Relaxed structures: AuBSe2

Biaxial strain was applied to AuBSe2 in the (0001) plane. Positive strain is tensile. Indices refer to the conventional cell of the ordered crystal (P3m1). The atoms and the rest of the lattice relaxed, so that the only stress is the imposed one.

AuBSe2 (P3m1), relaxed in PBE+D3(BJ):
{"group": "P3m1", "cell": {"a": 3.061, "c": 9.374}, "sites": [["Au", "1c", "2/3", "1/3", 0.5704], ["B", "1b", "1/3", "2/3", 0.026], ["Se", "1b", "1/3", "2/3", 0.2378], ["Se", "1c", "2/3", "1/3", 0.9208]]}

AuBSe2 (P3m1), -1.5% biaxial strain in the (0001) plane, relaxed in PBE+D3(BJ):
{"group": "P3m1", "cell": {"a": 3.015, "c": 9.415}, "sites": [["Au", "1c", "2/3", "1/3", 0.5702], ["B", "1b", "1/3", "2/3", 0.0268], ["Se", "1b", "1/3", "2/3", 0.2373], ["Se", "1c", "2/3", "1/3", 0.9207]]}

AuBSe2 (P3m1), -3% biaxial strain in the (0001) plane, relaxed in PBE+D3(BJ):
{"group": "P3m1", "cell": {"a": 2.969, "c": 9.452}, "sites": [["Au", "1c", "2/3", "1/3", 0.5701], ["B", "1b", "1/3", "2/3", 0.0276], ["Se", "1b", "1/3", "2/3", 0.2368], ["Se", "1c", "2/3", "1/3", 0.9205]]}

AuBSe2 (P3m1), -4.5% biaxial strain in the (0001) plane, relaxed in PBE+D3(BJ):
{"group": "P3m1", "cell": {"a": 2.923, "c": 9.484}, "sites": [["Au", "1c", "2/3", "1/3", 0.5699], ["B", "1b", "1/3", "2/3", 0.0285], ["Se", "1b", "1/3", "2/3", 0.2364], ["Se", "1c", "2/3", "1/3", 0.9203]]}

AuBSe2 (P3m1), -4.5% biaxial strain in the (0001) plane, other dimensions held, relaxed in PBE+D3(BJ):
{"group": "P3m1", "cell": {"a": 2.923, "c": 9.372}, "sites": [["Au", "1c", "2/3", "1/3", 0.5702], ["B", "1b", "1/3", "2/3", 0.028], ["Se", "1b", "1/3", "2/3", 0.2382], ["Se", "1c", "2/3", "1/3", 0.9186]]}
